UAg2Si2 (I4/mmm)

This crystal was derived from UCu2Si2 (I4/mmm) by replacing Cu by Ag.

How was it computed?
We optimised the atoms and lattice with plane-wave PBEsol in our DFT code, keeping the symmetry. For comparison we relaxed it with the hybrid HSE06 (our DFT code).

Computing times, on virtual CPUs of a shared AMD EPYC server
Method | k-points | One run
PBEsol (our DFT code) | 10×10×10 | 1.9 min on 1 CPU
TASK (VASP) | 10×10×10 | not given
r2SCAN (our DFT code) | 10×10×10 | 64 s on 2 CPUs
HSEsol (our DFT code) | 8×8×8 | 3.7 min on 12 CPUs
HSE06 (our DFT code) | 8×8×8 | 3.2 min on 16 CPUs
One run is the wall time to compute the 5-atom cell from scratch, at fixed geometry with those k-points, plus any analysis of its bands, orbitals and charges, which differs between methods.

In compounds of U, Np and Pu the orbital moment opposes the spin and is usually the larger, so a spin moment doesn't compare with a measured moment. Several 5f metals to which DFT gives moments, such as δ-Pu and UAl2, really have no magnetic order. Spin-orbit coupling is strong in a 5f shell, and a method leaves it out unless its name or settings say otherwise. PBEsol: Without a Hubbard U, the 5f levels lie too near the Fermi level, and PBEsol's volumes for magnetic 5f compounds are typically 4 to 5% below the measured ones. HSE06: A partly filled 5f shell can settle in one of several states, which need not be the lowest, nor the same in every cell. HSE06 tends to make a metal's bands too wide and its moments too large, so a GGA is often nearer to measurement. Bulk UAg2Si2 was computed with parallel spins. At its relaxed geometry under PBEsol, the lower of two antiparallel starts ends within 15 meV per magnetic atom, so the true order is left open.

What does the calculation predict?
Property | PBEsol | HSE06
Formation energy (eV/atom) | −0.084 | −0.354
Spin moment per atom (μB) | 0.52 | 0.59
Volume per atom (Å³) | 17.63 | 18.89
Bulk modulus (GPa) | 125 | n/a

It has no band gap in PBEsol, and the states at the Fermi level are mainly U f. It has none in HSEsol or HSE06 either.

What is known of its stability?
At 0 K, PBEsol finds no imaginary vibration at the zone centre.

Where are the atoms?
The crystal is tetragonal (I4/mmm). Its primitive cell in extended XYZ format, in Å:
5
Lattice="0 -4.0138 0 -4.0138 0 0 2.0069 -2.0069 -5.4706" pbc="T T T"
Si 0 -4.014 -4.328
Si -2.007 -2.007 -1.142
Ag -2.007 -4.014 -2.735
Ag 0 -2.007 -2.735
U 0 0 0